Relaxed structures from a DFT study of interstitial F in HfZrO4 (Cmmm)

They can include metastable forms and reference structures, such as a clean host or a free molecule. Learned potentials proposed many of the starting structures, and made any amorphous part.

A periodic cell (FHf12O48Zr12, charge -1), relaxed in r2SCAN:
73
Lattice="6.855 -6.8707 0 -6.855 -6.8707 0 0 0 -9.7154" pbc="T T T"
O -1.327 -10.261 -9.689
O -2.099 -6.925 -9.714
Hf -3.405 -3.503 -9.71
O -1.314 -3.515 -9.649
O -0.007 -12.422 -8.098
Zr 0.06 -10.309 -8.099
O -3.442 -8.99 -8.099
O 3.401 -9.018 -8.096
O 0.012 -8.205 -8.098
Zr -3.482 -6.906 -8.098
Zr 3.428 -6.896 -8.093
O 0.031 -5.578 -8.096
O -3.411 -4.826 -8.095
O 3.401 -4.766 -8.097
Zr 0.073 -3.461 -8.097
O -0.011 -1.331 -8.099
Hf -3.407 -10.298 -6.47
O -1.324 -10.257 -6.505
O 1.356 -10.324 -6.451
O -4.795 -6.889 -6.46
O -2.1 -6.929 -6.48
Hf -0.025 -6.891 -6.478
O 2.059 -6.885 -6.461
O 4.74 -6.86 -6.47
Hf 6.809 -6.878 -6.476
Hf -3.402 -3.503 -6.48
O -1.315 -3.501 -6.535
O 1.361 -3.435 -6.438
O 3.648 -9.019 -5.018
O 3.56 -4.786 -4.955
O -0.032 -12.425 -4.872
O -0.085 -5.534 -4.906
Zr -0.057 -3.42 -4.867
O -0.036 -1.318 -4.859
Zr -0.039 -10.311 -4.847
O -3.446 -9.029 -4.808
O 0.078 -8.174 -4.811
Zr -3.425 -6.902 -4.84
Zr 3.338 -6.918 -4.815
O -3.438 -4.767 -4.818
O 1.297 -10.466 -3.239
O -1.381 -10.33 -3.242
Hf 3.381 -10.204 -3.234
F 2.396 -8.284 -3.21
O -4.79 -6.896 -3.239
O -2.054 -6.858 -3.241
O 4.751 -6.884 -3.242
Hf 6.833 -6.855 -3.24
Hf 0.061 -6.772 -3.24
O 2.072 -6.088 -3.249
Hf 3.34 -3.634 -3.24
O -1.376 -3.439 -3.245
O 1.293 -3.414 -3.236
O -3.44 -9.03 -1.669
O 0.064 -8.173 -1.666
Zr 3.353 -6.919 -1.652
O -3.44 -4.769 -1.659
O -0.035 -12.424 -1.608
Zr -0.05 -10.309 -1.633
Zr -3.42 -6.905 -1.641
O -0.083 -5.532 -1.575
Zr -0.073 -3.418 -1.611
O -0.039 -1.317 -1.62
O 3.686 -9.029 -1.456
O 3.557 -4.789 -1.527
Hf -3.412 -10.301 -0.009
O 1.355 -10.319 -0.033
O -4.794 -6.887 -0.022
Hf -0.024 -6.89 -0.004
O 2.059 -6.891 -0.023
O 4.74 -6.856 -0.009
Hf 6.814 -6.875 -0.004
O 1.357 -3.432 -0.043

A periodic cell (FHf12O48Zr12, charge +1), relaxed in r2SCAN:
73
Lattice="6.855 -6.8707 0 -6.855 -6.8707 0 0 0 -9.7154" pbc="T T T"
O 1.367 -10.354 -9.65
Hf -3.395 -10.29 -9.668
O -1.307 -10.321 -9.676
O -4.708 -6.851 -9.674
O -2.002 -6.881 -9.67
Hf 0.075 -6.917 -9.651
O 2.162 -6.882 -9.676
O 4.867 -6.869 -9.694
Hf -3.401 -3.438 -9.67
O -1.302 -3.406 -9.706
O 1.373 -3.423 -9.664
Hf 0.089 -13.624 -9.585
O -3.378 -8.973 -8.051
Zr -3.36 -6.872 -8.051
Zr 3.531 -6.87 -8.074
O 0.047 -5.538 -8.079
O 3.486 -4.758 -8.055
Zr 0.018 -3.419 -8.056
O 0.05 -1.301 -8.076
O 0.05 -12.406 -8.015
Zr 0.019 -10.27 -8.04
O 3.485 -8.982 -8.048
O 0.058 -8.182 -8.029
O -3.367 -4.768 -8.048
O 1.383 -10.305 -6.451
O 2.137 -6.829 -6.471
Hf -3.401 -10.304 -6.43
O -1.31 -10.314 -6.414
Hf -6.784 -6.914 -6.426
O -4.707 -6.888 -6.439
O -2.017 -6.852 -6.424
O 4.834 -6.882 -6.41
Hf 0.043 -6.808 -6.438
Hf -3.393 -3.455 -6.432
O -1.302 -3.424 -6.415
O 1.367 -3.404 -6.446
O 0.156 -12.408 -4.855
Zr 3.401 -6.891 -4.88
Zr 0.058 -10.281 -4.824
O -3.377 -8.975 -4.804
O 3.416 -8.989 -4.837
O 0.084 -8.184 -4.845
Zr -3.364 -6.863 -4.816
O 0.075 -5.543 -4.786
O -3.374 -4.756 -4.791
O 3.37 -4.738 -4.834
Zr 0.05 -3.424 -4.804
O 0.075 -1.302 -4.797
O 4.829 -6.199 -3.371
Hf -6.728 -6.764 -3.268
Hf -3.389 -10.308 -3.197
O -1.3 -10.323 -3.205
O 1.381 -10.327 -3.192
O -4.713 -6.874 -3.177
O -2.005 -6.883 -3.201
Hf 0.066 -6.93 -3.213
O 2.155 -6.912 -3.192
Hf -3.388 -3.403 -3.177
O -1.293 -3.406 -3.162
O 1.377 -3.404 -3.173
O 5.004 -7.605 -2.91
O 0.053 -12.457 -1.576
Zr 0.045 -10.313 -1.573
O -3.364 -8.975 -1.579
O 0.059 -8.217 -1.571
Zr -3.33 -6.869 -1.569
Zr 3.481 -6.846 -1.567
O 0.078 -5.597 -1.578
O -3.356 -4.762 -1.584
Zr 0.059 -3.6 -1.567
O 3.354 -9.002 -1.529
O 3.395 -4.74 -1.546
F 0.234 -1.349 -1.508

A periodic cell (FHf12O48Zr12, atomic moments summing to 0.9 μB), relaxed in r2SCAN:
73
Lattice="6.855 -6.8707 0 -6.855 -6.8707 0 0 0 -9.7154" pbc="T T T"
Hf -3.397 -10.263 -9.678
O -1.299 -10.312 -9.694
O -4.712 -6.876 -9.66
O -2.001 -6.89 -9.697
Hf 0.098 -6.916 -9.657
O 2.168 -6.897 -9.673
O 4.877 -6.878 -9.695
Hf -3.394 -3.451 -9.672
Hf 0.088 -13.62 -9.579
O 1.373 -10.361 -9.627
O 1.367 -3.375 -9.65
O -3.362 -8.956 -8.058
O 0.061 -5.538 -8.072
O 3.495 -4.748 -8.058
Zr -0.014 -3.416 -8.058
O 0.033 -1.3 -8.077
O 0.051 -12.404 -8.013
Zr -0.007 -10.271 -8.04
O 3.512 -8.992 -8.048
O 0.057 -8.183 -8.03
Zr -3.292 -6.864 -8.048
Zr 3.486 -6.865 -8.043
O -3.353 -4.775 -8.049
O 1.383 -10.324 -6.468
O -4.697 -6.892 -6.45
O 1.365 -3.358 -6.482
Hf -3.397 -10.269 -6.436
O -1.304 -10.302 -6.399
Hf -6.764 -6.923 -6.426
O -2.005 -6.866 -6.399
O 2.168 -6.87 -6.422
O 4.861 -6.879 -6.407
Hf 0.093 -6.815 -6.423
Hf -3.381 -3.459 -6.421
O -1.294 -3.432 -6.398
O 0.097 -12.409 -4.856
O 3.376 -9.004 -4.866
O 3.266 -4.744 -4.933
Zr 0.105 -10.271 -4.825
O -3.369 -9.01 -4.767
O 0.085 -8.183 -4.835
Zr -3.41 -6.895 -4.785
Zr 3.562 -6.88 -4.766
O 0.083 -5.541 -4.79
O -3.374 -4.761 -4.781
Zr 0.115 -3.424 -4.806
O 0.088 -1.306 -4.799
Hf -0.084 -13.621 -3.266
O 4.745 -5.816 -3.281
O -1.257 -10.26 -3.198
O 1.41 -10.324 -3.196
O -4.794 -6.871 -3.179
O -2.023 -6.881 -3.195
Hf 0.069 -6.919 -3.211
O 2.149 -6.888 -3.189
Hf 3.54 -3.611 -3.203
Hf -3.338 -3.373 -3.183
O -1.254 -3.443 -3.174
O 1.414 -3.439 -3.172
O 4.867 -7.776 -3.091
O 0.062 -12.448 -1.565
Zr 0.095 -10.303 -1.571
O -3.361 -9.011 -1.624
O 0.084 -8.212 -1.57
Zr -3.397 -6.897 -1.597
Zr 3.567 -6.862 -1.611
O 0.084 -5.593 -1.57
O -3.36 -4.763 -1.594
Zr 0.1 -3.6 -1.574
O 3.326 -9.009 -1.503
O 3.311 -4.755 -1.467
F 0.147 -1.334 -1.537
O -1.297 -3.419 -0.01

A periodic cell (FHf12O48Zr12, charge +1), relaxed in r2SCAN:
73
Lattice="6.855 -6.8707 0 -6.855 -6.8707 0 0 0 -9.7154" pbc="T T T"
O 1.309 -10.358 -9.684
O -1.39 -10.349 -9.663
O -4.785 -6.909 -9.712
Hf 0 -6.892 -9.67
O 2.058 -6.895 -9.667
O 4.751 -6.885 -9.711
O -1.38 -3.49 -9.685
O 1.319 -3.477 -9.689
Hf 3.391 -3.461 -9.678
Hf -0.018 -0.022 -9.699
O -2.105 -6.905 -9.631
O 3.427 -8.987 -8.154
O -0.026 -12.463 -8.052
Zr -0.043 -10.345 -8.057
O -3.486 -9.016 -8.064
O -0.015 -8.235 -8.078
Zr 3.456 -6.863 -8.077
O -3.472 -4.78 -8.061
O 3.412 -4.787 -8.057
Zr -0.022 -3.465 -8.069
O -0.006 -1.345 -8.077
Zr -3.52 -6.897 -8.043
O -0.042 -5.583 -8.047
Hf 3.398 -10.197 -6.558
O 1.336 -10.33 -6.452
O -2.111 -7.01 -6.484
Hf -0.02 -6.931 -6.456
O 2.055 -6.938 -6.481
O -1.37 -3.386 -6.472
O -1.369 -10.343 -6.421
O -4.795 -6.913 -6.412
O 4.737 -6.938 -6.424
O 1.32 -3.479 -6.439
Hf 3.404 -3.474 -6.443
Hf -0.032 -0.048 -6.44
O -2.919 -4.809 -5.069
Zr -3.363 -6.992 -4.881
O -0.035 -12.476 -4.793
Zr 0.013 -10.352 -4.803
O -3.466 -9.035 -4.803
O 3.342 -9.042 -4.829
O -0.053 -8.233 -4.825
Zr 3.323 -6.912 -4.844
O -0.042 -5.598 -4.838
O 3.377 -4.815 -4.835
Zr -0.036 -3.484 -4.831
O -0.013 -1.361 -4.812
O -4.206 -5.071 -4.368
O -1.384 -10.373 -3.22
O -2.144 -6.902 -3.209
Hf -0.043 -6.916 -3.203
O 2.024 -6.91 -3.201
O 4.685 -6.933 -3.215
Hf 6.664 -6.929 -3.209
Hf -3.452 -3.46 -3.196
O 1.313 -3.494 -3.211
Hf 3.395 -3.518 -3.193
O -1.375 -3.433 -3.193
O 1.286 -10.197 -3.147
F -4.856 -7.153 -3.108
O -0.004 -12.464 -1.625
Zr -0.05 -10.331 -1.579
O -3.437 -9.026 -1.594
O 3.386 -9.039 -1.599
O -0.091 -8.212 -1.565
Zr 3.35 -6.918 -1.572
O -0.053 -5.587 -1.59
O -3.461 -4.834 -1.599
O 3.388 -4.812 -1.578
Zr -0.032 -3.471 -1.587
O -0.054 -1.356 -1.584
Zr -3.331 -6.929 -1.495
Hf -3.465 -3.514 -0.004

A periodic cell (FHf12O48Zr12, charge -1), relaxed in r2SCAN:
73
Lattice="6.855 -6.8707 0 -6.855 -6.8707 0 0 0 -9.7154" pbc="T T T"
O -1.338 -10.333 -9.699
O -1.325 -3.483 -9.706
O 1.351 -3.464 -9.713
Hf 3.422 -3.513 -9.713
O 2.114 -6.694 -9.611
O -2.057 -6.644 -9.56
O 0.048 -12.423 -8.091
Zr 0.031 -10.317 -8.103
O -3.416 -8.985 -8.136
O 3.455 -8.985 -8.138
O 0.024 -8.205 -8.136
Zr -3.477 -6.865 -8.105
Zr 3.479 -6.875 -8.106
O 0.009 -5.567 -8.093
O -3.493 -4.74 -8.052
O 3.484 -4.745 -8.053
Zr 0.019 -3.455 -8.098
O 0.016 -1.327 -8.123
Hf -3.395 -10.258 -6.481
O -1.314 -10.275 -6.481
O 1.354 -10.263 -6.476
Hf 3.436 -10.255 -6.478
O -4.79 -6.885 -6.476
O -2.08 -6.906 -6.48
Hf 0 -6.882 -6.48
O 2.105 -6.905 -6.479
O 4.817 -6.868 -6.482
O -1.335 -3.43 -6.479
O 1.365 -3.428 -6.478
Hf 0.007 -0.041 -6.48
O 0.039 -12.424 -4.866
Zr 0.026 -10.318 -4.856
Zr 3.481 -6.872 -4.856
O 0.009 -5.568 -4.862
O -3.482 -4.741 -4.903
O 3.489 -4.743 -4.907
Zr 0.015 -3.452 -4.858
O -3.414 -8.987 -4.823
O 3.451 -8.985 -4.819
O 0.026 -8.206 -4.82
Zr -3.476 -6.868 -4.848
O 0.015 -1.327 -4.835
O -2.055 -6.661 -3.391
O 2.117 -6.681 -3.356
O -1.34 -10.326 -3.255
O 1.346 -10.285 -3.212
O -4.718 -6.898 -3.188
Hf 0.017 -6.895 -3.219
O 4.786 -6.876 -3.204
Hf -6.802 -6.833 -3.21
Hf -3.414 -3.519 -3.228
O -1.326 -3.482 -3.25
O 1.35 -3.461 -3.245
Hf 3.421 -3.512 -3.245
O 0.002 -12.343 -1.621
Zr -0.052 -10.164 -1.621
O -3.482 -9.047 -1.621
O 3.568 -9.045 -1.619
F 1.242 -8.08 -1.641
O -0.977 -8.04 -1.607
Zr -3.085 -7.016 -1.614
Zr 3.326 -6.957 -1.626
O 0.068 -5.544 -1.621
O -3.383 -4.814 -1.622
O 3.448 -4.8 -1.622
Zr -0.002 -3.423 -1.621
O 0.019 -1.313 -1.621
O -4.716 -6.903 -0.057
O 1.347 -10.276 -0.035
Hf 0.016 -6.894 -0.026
O 4.787 -6.873 -0.04
Hf -6.803 -6.835 -0.032
Hf -3.411 -3.519 -0.014

A periodic cell (FHf12O48Zr12, charge -1), relaxed in r2SCAN:
73
Lattice="6.855 -6.8707 0 -6.855 -6.8707 0 0 0 -9.7154" pbc="T T T"
Hf 3.411 -10.276 -9.713
O 1.333 -10.245 -9.714
O 2.118 -6.917 -9.684
O -4.729 -6.819 -9.67
O 1.32 -3.452 -9.71
O 0.018 -12.357 -8.119
Zr -0.049 -10.273 -8.097
O -3.431 -8.964 -8.09
O 3.444 -8.964 -8.089
O -0.005 -8.185 -8.085
Zr 3.497 -6.859 -8.087
Zr -3.338 -6.834 -8.1
O -0.025 -5.54 -8.094
O -3.379 -4.721 -8.104
O 3.439 -4.748 -8.097
Zr 0.004 -3.411 -8.094
O -0.007 -1.291 -8.102
O -4.72 -6.745 -6.561
Hf 0.045 -13.676 -6.494
O -1.361 -10.295 -6.458
O 1.334 -10.272 -6.484
Hf 3.41 -10.286 -6.473
Hf 0.027 -6.859 -6.463
O 2.112 -6.891 -6.501
O 1.323 -3.462 -6.476
Hf 3.395 -3.428 -6.473
O -2.059 -6.871 -6.434
O 4.803 -6.864 -6.439
O -1.36 -3.397 -6.443
O 0.363 -1.272 -5.055
O -3.454 -8.98 -4.862
Zr -3.499 -6.881 -4.872
O 0.12 -5.518 -4.921
O -3.488 -4.765 -4.894
O 3.387 -4.743 -4.866
O -0.004 -12.41 -4.828
Zr 0.015 -10.28 -4.84
O 3.464 -8.994 -4.823
O 0.007 -8.157 -4.82
Zr 3.398 -6.859 -4.839
Zr -0.051 -3.374 -4.823
F -1.053 -1.961 -3.397
O -2.116 -6.879 -3.252
Hf -0.035 -0.104 -3.268
O -1.357 -10.283 -3.242
O 1.376 -10.316 -3.237
O -4.794 -6.86 -3.226
O 2.066 -6.862 -3.231
Hf -0.058 -6.73 -3.234
O 4.735 -6.67 -3.233
O -1.357 -4.157 -3.196
Hf -3.36 -3.512 -3.238
O 1.328 -3.402 -3.228
Hf 3.412 -3.438 -3.236
O 0.01 -12.421 -1.665
O 3.525 -8.99 -1.663
O -0.004 -8.165 -1.655
Zr 0.009 -10.295 -1.642
O -3.45 -8.977 -1.618
Zr -3.46 -6.869 -1.618
Zr 3.41 -6.849 -1.627
O -3.513 -4.758 -1.572
O 3.393 -4.738 -1.603
Zr -0.077 -3.41 -1.65
O 0.143 -5.539 -1.536
O 0.174 -1.306 -1.487
Hf 0.04 -13.69 -0.012
O -1.361 -10.289 -0.02
O -2.05 -6.864 -0.043
Hf 0.037 -6.88 -0.003
O 4.797 -6.847 -0.021
O -1.363 -3.423 -0.009
Hf 3.39 -3.415 0

A periodic cell (FHf24O96Zr24, charge -1), relaxed in r2SCAN:
145
Lattice="-13.71 0 0 -6.855 -6.8707 9.7154 -6.855 6.8707 9.7154" pbc="T T T"
Zr -10.304 -0.013 1.611
Zr -3.421 -0.009 1.592
O -15.8 -0.006 3.223
Hf -13.72 0 3.232
O -11.637 -0.003 3.242
O -8.943 -0.003 3.233
Hf -6.855 0.001 3.234
O -4.777 -0.002 3.233
O -13.743 1.326 4.84
Zr -13.736 -3.408 4.852
Zr -6.892 -3.435 4.861
O -17.138 -2.108 4.867
O -10.293 -2.14 4.895
O -13.731 -1.304 4.86
O -6.858 -1.323 4.856
Zr -10.284 -0.019 4.867
Zr -3.433 0.001 4.851
O -6.849 1.315 4.859
O -17.131 2.11 4.861
O -10.283 2.111 4.897
Zr -13.705 3.439 4.865
Zr -6.878 3.429 4.856
Hf -10.342 -3.614 6.477
O -8.221 -3.453 6.478
Hf -17.159 -3.44 6.477
O -15.071 -3.424 6.479
O -12.395 -3.387 6.478
O -5.527 -3.425 6.478
O -15.799 0.006 6.479
Hf -13.716 0.03 6.479
O -11.639 -0.004 6.478
O -8.936 -0.011 6.478
Hf -6.856 -0.004 6.478
O -4.774 -0.001 6.479
O -12.385 3.265 6.479
Hf -17.154 3.439 6.478
O -8.208 3.427 6.474
O -5.52 3.424 6.481
O -15.059 3.456 6.477
Hf -10.303 3.553 6.481
O -13.787 -5.518 8.142
O -6.856 -5.549 8.089
O -17.134 -4.755 8.097
Zr -13.734 -3.407 8.104
Zr -6.893 -3.435 8.094
O -17.139 -2.108 8.09
O -10.294 -2.141 8.062
O -13.73 -1.304 8.097
O -6.858 -1.322 8.1
Zr -17.142 0.002 8.107
Zr -10.285 -0.021 8.09
O -13.744 1.326 8.116
O -6.852 1.314 8.096
O -17.129 2.111 8.095
O -10.284 2.108 8.061
Zr -13.71 3.44 8.092
Zr -6.89 3.43 8.101
O -17.132 4.757 8.091
O -6.865 5.54 8.1
O -13.634 5.577 8.052
O -10.162 -4.771 8.187
O -10.032 4.719 8.272
O -8.954 -6.84 9.692
O -19.219 -3.436 9.704
Hf -17.139 -3.42 9.717
O -15.055 -3.404 9.732
O -12.354 -3.432 9.695
Hf -10.266 -3.416 9.704
O -8.185 -3.396 9.746
Hf -20.565 0.003 9.722
O -18.487 -0.002 9.724
O -15.799 -0.006 9.732
Hf -13.721 0.002 9.724
O -11.637 -0.004 9.715
O -8.943 -0.003 9.724
O -19.21 3.441 9.701
Hf -17.133 3.427 9.72
O -12.348 3.431 9.699
Hf -10.254 3.362 9.721
O -15.045 3.454 9.716
O -15.795 6.83 9.717
Hf -13.724 6.863 9.711
O -8.164 3.329 9.764
O -13.692 -5.557 11.319
O -20.567 -5.546 11.332
O -17.132 -4.786 11.284
O -10.29 -4.759 11.339
Zr -20.534 -3.431 11.339
Zr -13.675 -3.442 11.331
O -17.144 -2.125 11.342
O -20.556 -1.323 11.339
O -13.715 -1.322 11.348
Zr -10.306 -0.013 11.346
O -13.711 1.325 11.341
O -17.144 2.112 11.333
Zr -20.524 3.428 11.341
Zr -13.676 3.439 11.332
O -10.287 4.746 11.332
O -17.147 4.759 11.318
O -20.569 5.547 11.323
O -13.7 5.547 11.332
O -10.29 -2.113 11.353
Zr -17.13 -0.008 11.366
O -20.544 1.313 11.354
O -10.278 2.083 11.391
O -15.02 -3.532 12.913
O -21.909 3.467 12.939
O -15.039 3.477 12.924
Hf -17.106 -3.507 12.953
O -21.9 -3.416 12.957
O -19.203 -3.444 12.97
O -12.354 -3.431 12.968
Hf -10.275 -3.444 12.953
O -22.651 -0.042 12.956
Hf -20.581 -0.007 12.96
O -18.497 -0.005 12.977
O -15.812 0.028 12.982
Hf -13.737 0.002 12.966
O -11.639 -0.002 12.973
O -19.208 3.438 12.98
O -12.363 3.435 12.968
Hf -17.119 3.456 12.968
Hf -10.281 3.45 12.956
O -16.916 -2.149 14.406
O -20.645 1.353 14.53
O -17.013 2.101 14.483
O -23.99 -2.113 14.581
O -20.478 -1.294 14.621
O -13.717 -1.33 14.573
Zr -23.98 0.002 14.584
Zr -17.21 -0.039 14.62
O -13.711 1.322 14.583
O -23.989 2.114 14.576
F -18.161 -1.408 16.212
O -22.614 0.034 16.193
O -15.803 -0.019 16.192
Hf -13.724 -0.006 16.194
O -11.628 -0.011 16.195
Hf -20.492 0.105 16.194
O -18.486 0.787 16.19
Zr -23.978 0.002 17.803
Zr -17.203 -0.041 17.772
O -25.347 -0.001 19.415
O -18.496 -0.011 19.408
Hf -13.733 0.004 19.422

A periodic cell (FHf24O96Zr24, charge +1), relaxed in r2SCAN:
145
Lattice="-13.71 0 0 -6.855 -6.8707 9.7154 -6.855 6.8707 9.7154" pbc="T T T"
O -8.929 0.002 0.006
Zr -10.277 -0.003 1.629
Zr -3.417 -0.005 1.628
O -15.788 -0.003 3.245
O -11.63 0 3.243
O -8.934 0.007 3.242
Hf -6.853 0.022 3.226
O -4.772 0.004 3.232
Hf -13.707 -0.022 3.284
Zr -6.852 -3.414 4.846
O -6.851 -1.324 4.841
Zr -13.712 -3.439 4.861
O -10.286 -2.107 4.865
O -3.442 -2.114 4.862
O -13.715 -1.326 4.874
Zr -10.284 0.008 4.865
Zr -3.432 -0.001 4.859
O -13.716 1.32 4.864
O -6.86 1.325 4.874
O -10.279 2.118 4.877
O -3.442 2.112 4.865
Zr -13.719 3.436 4.861
O -8.21 -3.46 6.464
O -5.523 -3.452 6.484
Hf -17.143 -3.438 6.479
O -15.065 -3.44 6.476
O -12.38 -3.422 6.484
Hf -10.304 -3.446 6.472
O -15.797 0 6.477
Hf -13.713 0.004 6.492
O -11.632 0.001 6.48
O -8.932 -0.008 6.479
Hf -6.86 -0.048 6.453
O -4.784 -0.009 6.475
Hf -17.139 3.439 6.48
O -15.064 3.44 6.482
O -12.377 3.426 6.474
Hf -10.301 3.466 6.495
O -8.202 3.463 6.513
O -5.524 3.452 6.494
O -13.702 -5.552 8.095
O -6.858 -5.599 8.098
O -17.144 -4.762 8.098
O -10.351 -4.74 8.131
Zr -13.721 -3.436 8.101
Zr -6.873 -3.447 8.096
O -17.152 -2.115 8.098
O -10.281 -2.112 8.091
O -13.718 -1.322 8.099
O -6.861 -1.349 8.097
Zr -17.146 -0.004 8.085
Zr -10.284 -0.003 8.093
O -13.715 1.326 8.097
O -6.852 1.273 8.097
O -17.162 2.111 8.094
O -10.273 2.11 8.09
Zr -6.849 3.27 8.102
Zr -13.709 3.437 8.101
O -10.405 4.738 8.143
O -17.143 4.762 8.099
O -13.71 5.548 8.101
F -6.681 5.511 8.161
O -18.485 -6.863 9.715
O -19.239 -3.455 9.72
O -8.211 -3.456 9.719
Hf -17.151 -3.435 9.719
O -15.071 -3.44 9.718
O -12.383 -3.417 9.728
Hf -10.304 -3.42 9.72
Hf -20.566 -0.047 9.738
O -18.488 -0.008 9.719
O -15.793 0.002 9.703
Hf -13.707 0.006 9.705
O -11.63 0.002 9.715
O -8.932 -0.012 9.713
O -19.235 3.426 9.712
Hf -17.146 3.435 9.716
O -15.069 3.439 9.709
O -12.385 3.406 9.735
Hf -10.306 3.429 9.717
O -8.205 3.469 9.681
Hf -13.702 6.868 9.715
O -11.612 6.866 9.712
O -8.91 6.861 9.706
Hf -20.547 -6.77 9.814
O -13.707 -5.544 11.329
O -17.145 -4.763 11.331
O -10.288 -4.761 11.336
Zr -20.582 -3.408 11.347
Zr -13.727 -3.437 11.337
O -17.148 -2.112 11.339
O -10.286 -2.109 11.348
O -13.721 -1.324 11.322
Zr -17.114 0.003 11.311
Zr -10.287 0.001 11.329
O -20.586 1.324 11.319
O -13.726 1.32 11.332
O -17.14 2.114 11.333
O -10.279 2.106 11.346
Zr -20.591 3.448 11.333
Zr -13.736 3.437 11.336
O -17.148 4.764 11.325
O -10.279 4.757 11.337
O -20.568 5.566 11.331
O -13.715 5.554 11.338
O -20.565 -5.536 11.37
O -20.57 -1.322 11.354
O -18.497 0.027 12.927
Hf -13.707 -0.017 12.918
O -11.626 -0.016 12.945
O -12.374 3.449 12.942
O -19.243 3.462 12.935
Hf -17.152 -3.454 12.957
O -21.924 -3.434 12.959
O -19.234 -3.448 12.951
O -15.067 -3.428 12.967
O -12.381 -3.432 12.962
Hf -10.297 -3.441 12.957
O -22.649 0.006 12.96
Hf -20.589 0.028 12.963
O -15.798 -0.005 12.971
O -21.92 3.435 12.959
Hf -17.158 3.444 12.957
O -15.071 3.423 12.968
Hf -10.295 3.434 12.956
O -17.191 -2.118 14.55
Zr -17.223 -0.019 14.51
O -13.612 1.335 14.529
O -17.244 2.131 14.543
Zr -13.723 -3.425 14.58
O -10.293 -2.111 14.576
O -20.555 -1.316 14.565
O -13.697 -1.301 14.57
Zr -10.28 -0.003 14.565
O -20.553 1.323 14.582
O -10.297 2.107 14.576
O -15.791 0.675 16.018
Hf -13.645 0.098 16.103
O -22.641 -0.003 16.188
Hf -20.56 -0.009 16.2
O -18.464 -0.03 16.198
O -11.631 -0.011 16.208
O -15.618 -0.736 16.481
Zr -23.961 0.001 17.824
Zr -17.146 0.022 17.835

A periodic cell (FHf24O96Zr24, atomic moments summing to 0.9 μB), relaxed in r2SCAN:
145
Lattice="-13.71 0 0 -6.855 -6.8707 9.7154 -6.855 6.8707 9.7154" pbc="T T T"
Zr -10.253 -0.003 1.608
Zr -3.435 -0.008 1.591
O -15.789 -0.01 3.234
O -11.625 -0.019 3.233
O -8.931 -0.008 3.239
Hf -6.848 0.023 3.219
O -4.769 -0.002 3.219
Hf -13.709 -0.032 3.281
Zr -6.835 -3.409 4.843
O -6.834 -1.321 4.831
O -10.274 -2.138 4.893
O -3.438 -2.117 4.858
O -13.712 -1.33 4.874
Zr -10.285 -0.025 4.867
Zr -3.426 -0.006 4.851
O -13.716 1.313 4.859
O -6.844 1.32 4.864
O -10.283 2.103 4.879
O -3.442 2.105 4.863
Zr -13.704 3.431 4.859
Hf -6.852 -0.047 6.449
Hf -10.246 -3.611 6.465
Hf -17.122 -3.445 6.475
O -15.046 -3.436 6.472
O -12.353 -3.449 6.481
O -8.181 -3.382 6.468
O -5.508 -3.448 6.475
O -15.794 -0.004 6.477
Hf -13.712 0.001 6.49
O -11.634 -0.006 6.477
O -8.922 -0.014 6.476
O -4.776 -0.013 6.476
Hf -17.133 3.436 6.476
O -15.059 3.426 6.478
O -12.371 3.415 6.474
O -8.193 3.403 6.495
O -5.521 3.443 6.496
Hf -10.281 3.491 6.484
O -13.706 -5.553 8.092
O -6.856 -5.589 8.104
O -17.151 -4.76 8.095
Zr -13.687 -3.441 8.092
Zr -6.843 -3.438 8.096
O -17.147 -2.117 8.094
O -10.273 -2.144 8.055
O -13.713 -1.325 8.094
O -6.837 -1.343 8.102
Zr -17.135 -0.009 8.102
Zr -10.285 -0.035 8.085
O -13.715 1.318 8.098
O -6.843 1.274 8.099
O -17.16 2.104 8.091
O -10.275 2.098 8.078
Zr -6.85 3.268 8.094
Zr -13.7 3.431 8.096
O -17.151 4.756 8.09
O -13.713 5.539 8.09
F -6.766 5.524 8.134
O -10.428 -4.753 8.204
O -10.433 4.724 8.162
O -8.206 -3.451 9.705
O -19.232 -3.45 9.727
Hf -17.14 -3.433 9.719
O -15.064 -3.445 9.704
O -12.387 -3.388 9.743
Hf -10.306 -3.399 9.712
Hf -20.557 -0.044 9.741
O -18.484 -0.012 9.729
O -15.793 -0.005 9.72
Hf -13.708 -0.002 9.707
O -11.62 -0.016 9.719
O -8.924 -0.024 9.707
O -19.241 3.435 9.702
Hf -17.149 3.427 9.71
O -15.07 3.434 9.702
O -12.392 3.389 9.739
Hf -10.314 3.406 9.705
O -8.21 3.454 9.669
O -8.899 6.846 9.685
O -18.498 6.864 9.718
Hf -13.691 6.86 9.7
O -11.607 6.851 9.688
Hf -20.546 -6.766 9.813
O -13.71 -5.549 11.318
O -17.14 -4.772 11.317
O -10.279 -4.763 11.33
Zr -20.594 -3.409 11.344
Zr -13.742 -3.439 11.332
O -17.138 -2.12 11.339
O -13.724 -1.329 11.324
Zr -10.251 -0.001 11.343
O -20.572 1.322 11.328
O -13.721 1.319 11.326
O -17.146 2.116 11.329
O -10.27 2.099 11.349
Zr -20.607 3.449 11.326
Zr -13.748 3.432 11.334
O -10.274 4.748 11.329
O -17.142 4.769 11.297
O -13.716 5.549 11.331
O -20.582 5.565 11.322
O -20.571 -5.537 11.369
O -10.277 -2.107 11.363
O -20.567 -1.324 11.356
Zr -17.143 0.001 11.362
O -19.241 -3.47 12.937
O -12.379 -3.445 12.95
Hf -13.689 -0.021 12.914
O -11.624 -0.004 12.934
O -12.372 3.442 12.936
O -19.253 3.507 12.909
Hf -17.166 3.476 12.949
Hf -17.158 -3.469 12.963
Hf -10.294 -3.452 12.951
O -21.922 -3.437 12.963
O -15.067 -3.437 12.972
O -22.643 -0.001 12.981
Hf -20.55 0.019 12.979
O -18.47 -0.011 12.979
O -15.775 -0.003 12.974
O -21.915 3.432 12.964
O -15.071 3.431 12.971
Hf -10.285 3.435 12.95
O -17.342 2.128 14.446
O -17.239 -2.141 14.517
O -13.673 1.334 14.527
Zr -13.704 -3.422 14.574
O -10.305 -2.12 14.574
O -20.566 -1.327 14.575
O -13.685 -1.307 14.556
Zr -17.074 -0.013 14.613
Zr -10.327 -0.008 14.584
O -20.558 1.324 14.583
O -10.3 2.107 14.573
Zr -20.53 3.426 14.576
Hf -13.848 0.107 16.104
O -15.881 1.034 16.102
O -22.667 -0.003 16.188
Hf -20.562 -0.01 16.197
O -18.475 -0.019 16.193
O -11.707 -0.005 16.203
O -15.739 -0.919 16.292
Zr -24.025 -0.001 17.795
Zr -17.064 0.002 17.764
O -22.645 -0.002 19.409
